SrSb4O6Br2 (I4/mmm)

This crystal was modelled from BaBi4O6Br2 (I4/mmm) by replacing Ba by Sr, then replacing Bi by Sb.

How was it computed?
r2SCAN+D3(BJ): meta-GGA DFT (our DFT code), gave the structure
HSE06+D3(BJ): hybrid DFT (our DFT code), relaxed for itself
rVV10: plane-wave DFT (our DFT code), relaxed for itself

Computing times, on virtual CPUs of a shared AMD EPYC server
Method | k-points | One run
r2SCAN+D3(BJ) (our DFT code) | 7×7×7 | 89 s on 1 CPU
r2SCAN+D3(BJ) (VASP) | 7×7×7 | not given
rVV10 (our DFT code) | 7×7×7 | 73 s on 1 CPU
r2SCAN (our DFT code) | 7×7×7 | 60 s on 1 CPU
HSE06+D3(BJ) (our DFT code) | 7×7×7 | 40 s on 12 CPUs
One run is the wall time to compute the 13-atom cell from scratch, at fixed geometry with those k-points, plus any analysis of its bands, orbitals and charges, which differs between methods.

Spin-orbit coupling is left out of the properties listed below, though the crystal holds Sb. The formation energy's elemental references include the Br2 molecule. HSE06+D3(BJ) (our DFT code): In tests on layered crystals, this functional made a layer's own lattice about 1% too small, and put the layers about 3% too close.

Where are the atoms?
The crystal is tetragonal (I4/mmm). Its primitive cell in fractional coordinates:
a, b, c = 3.798, 3.798, 16.216 Å; α, β, γ = 96.73°, 83.27°, 90°
O 0.75 0.75 0.5
O 0.25 0.25 0.5
O 0.5522 0.9478 0.8956
O 0.4478 0.0522 0.1044
O 0.0522 0.4478 0.8956
O 0.9478 0.5522 0.1044
Br 0.1638 0.8362 0.6723
Br 0.8362 0.1638 0.3277
Sr 0 0 0
Sb 0.2879 0.7121 0.4243
Sb 0.7121 0.2879 0.5757
Sb 0.4204 0.5796 0.1592
Sb 0.5796 0.4204 0.8408

What does the calculation predict?
Property | Method and value
Band gap (eV) | r2SCAN+D3(BJ) gives 0.36, HSE06+D3(BJ) gives 1.09, rVV10 gives 0.00
Formation energy (eV/atom) | r2SCAN+D3(BJ) gives −1.586, HSE06+D3(BJ) gives −1.495, rVV10 gives −1.602
Volume per atom (Å³) | r2SCAN+D3(BJ) gives 17.75, HSE06+D3(BJ) gives 16.80, rVV10 gives 18.58
Bulk modulus (GPa) | rVV10 gives 48

In r2SCAN+D3(BJ) the gap is indirect; the valence edge is mainly O p; the conduction edge is mainly Sb p.

What is known of its stability?
At 0 K, rVV10 finds a vibration that is very soft or unstable.